Trigonal Cd3Mg5S8 from first principles

This crystal was built from Cd3Zn5S8 (P3m1; itself made from ZnS by substitution) by replacing Zn by Mg.

How was it computed?
Structure relaxed by PBEsol in the program VASP. Also run on that structure: the hybrid HSE06@PBE (GPAW). Relaxed separately: the machine-learned potential PET-MAD-S 1.6.

Computing times, on virtual CPUs of a shared server
Method | k-points | One run
PBEsol (VASP) | 8×8×1 | not given
HSE06@PBE (GPAW) | 5×5×1 | 4.4 min on 6 CPUs
PET-MAD-S 1.6 | n/a | under 1 s on 1 CPU
One run is the wall time to compute the 16-atom cell from scratch, at fixed geometry with those k-points, plus any analysis of its bands, orbitals and charges, which differs between methods.

The formation energy's elemental references include the S8 molecule.

What does the calculation predict?
Property | Method and value
Band gap (eV) | PBEsol gives 1.73, HSE06@PBE gives 2.77
Formation energy (eV/atom) | PBEsol gives −1.114, PET-MAD-S 1.6 gives −1.355
Volume per atom (Å³) | PBEsol gives 23.38, PET-MAD-S 1.6 gives 23.69
Bulk modulus (GPa) | PET-MAD-S 1.6 gives 59
Harmonic-mean electron mass (m_e) | PBEsol gives 0.228

In PBEsol the gap is direct; the valence edge is mainly S p; the conduction edge is mainly S s and Cd s.

What is known of its stability?
At 0 K, PET-MAD-S 1.6 finds no imaginary vibration in a supercell of 64 atoms.

Where are the atoms?
The crystal is trigonal (P3m1). Its primitive cell in extended XYZ format, in Å:
16
Lattice="4.051 0 0 -2.0255 -3.5083 0 0 0 -26.3215" pbc="T T T"
S 2.026 -1.169 -10.735
S 0 0 -0.668
S 0 -2.339 -20.565
S 0 0 -17.351
S 0 -2.339 -4.103
S 0 -2.339 -14.159
S 0 0 -7.301
S 2.026 -1.169 -23.787
Mg 0 -2.339 -6.55
Mg 0 -2.339 -23.013
Mg 2.026 -1.169 -26.237
Mg 0 0 -19.791
Mg 0 -2.339 -16.603
Cd 0 0 -3.194
Cd 2.026 -1.169 -13.256
Cd 0 0 -9.829